Relaxed structures: Ta

Films of Ta with (110) faces were cut to different thicknesses. Each has the bulk's composition, and bare surfaces. The in-plane lattice was held at the bulk's, and all atoms relaxed.

The (110) surface of Ta (Im-3m), 7.0 Å film, relaxed in PBE (VASP):
3
Lattice="2.8762 0 0 -0.9587 2.7117 0 0 0 17.6969" pbc="T T F"
Ta 0.959 1.356 6.579
Ta 0 0 8.848
Ta 0.959 1.356 11.117

The (110) surface of Ta (Im-3m), 11.7 Å film, relaxed in PBE (VASP):
5
Lattice="2.8762 0 0 -0.9587 2.7117 0 0 0 22.3938" pbc="T T F"
Ta 0.959 1.356 6.612
Ta 0 0 8.853
Ta 0.959 1.356 11.197
Ta 0 0 13.541
Ta 0.959 1.356 15.781
